Hf2TiSe2Te4 (C2/m)

The starting structure is that of HfTe2 (P-3m1), with 1/3 of the Te replaced by Se and 1/3 of the Hf replaced by Ti in one ordered arrangement.

Structure relaxed by r2SCAN+D3(BJ) in our DFT code. Also run on that structure: the hybrid HSE06+D3(BJ) (our DFT code). Relaxed separately: rVV10 (VASP) and vdW-DF3-opt2 (Quantum ESPRESSO).

Computing times, on virtual CPUs of a shared AMD EPYC server
Method | k-points | One run
r2SCAN+D3(BJ) (our DFT code) | 8×5×8 | 1.8 min on 2 CPUs
r2SCAN+D3(BJ) (GPAW) | 8×5×8 | not given
rVV10 (VASP) | 8×5×8 | not given
vdW-DF3-opt2 (Quantum ESPRESSO) | 8×5×8 | not given
r2SCAN (our DFT code) | 8×5×8 | 62 s on 2 CPUs
HSE06+D3(BJ) (our DFT code) | 8×5×8 | 1.8 min on 16 CPUs
One run is the wall time to compute the 9-atom cell from scratch, at fixed geometry with those k-points, plus any analysis of its bands, orbitals and charges, which differs between methods.

HSE06+D3(BJ) tends to make a metal's bands too wide and its moments too large, so a GGA is often nearer to measurement. vdW-DF3-opt2 is a nonlocal van der Waals functional of the third generation, whose exchange and kernel were fitted together to molecular dimers. The density of states is a broadened average over interpolated bands, and can be 20% or more from the value at the Fermi level itself.

data_Hf2TiSe2Te4
_symmetry_space_group_name_H-M 'C2/m'
_symmetry_Int_Tables_number 12
_cell_length_a 19.916
_cell_length_b 3.819
_cell_length_c 6.661
_cell_angle_alpha 90
_cell_angle_beta 90.03
_cell_angle_gamma 90
loop_
_atom_site_label
_atom_site_fract_x
_atom_site_fract_y
_atom_site_fract_z
Ti1 0 0 0
Se1 0.1071 0 0.776
Te1 0.5515 0 0.2621
Te2 0.2223 0 0.2665
Hf1 0.3368 0 0.0079

Property | Method and value
Formation energy (eV/atom) | r2SCAN+D3(BJ) gives −1.094, rVV10 gives −0.869, vdW-DF3-opt2 gives −0.938
Volume per atom (Å³) | r2SCAN+D3(BJ) gives 28.15, rVV10 gives 28.84, vdW-DF3-opt2 gives 27.29
Density of states at E_F (states/eV per atom) | r2SCAN+D3(BJ) gives 0.22, HSE06+D3(BJ) gives 0.14, rVV10 gives 0.31, vdW-DF3-opt2 gives 0.30

It has no band gap in r2SCAN+D3(BJ), and the states at the Fermi level are mainly Ti d and Hf d. It has none in HSE06+D3(BJ) either.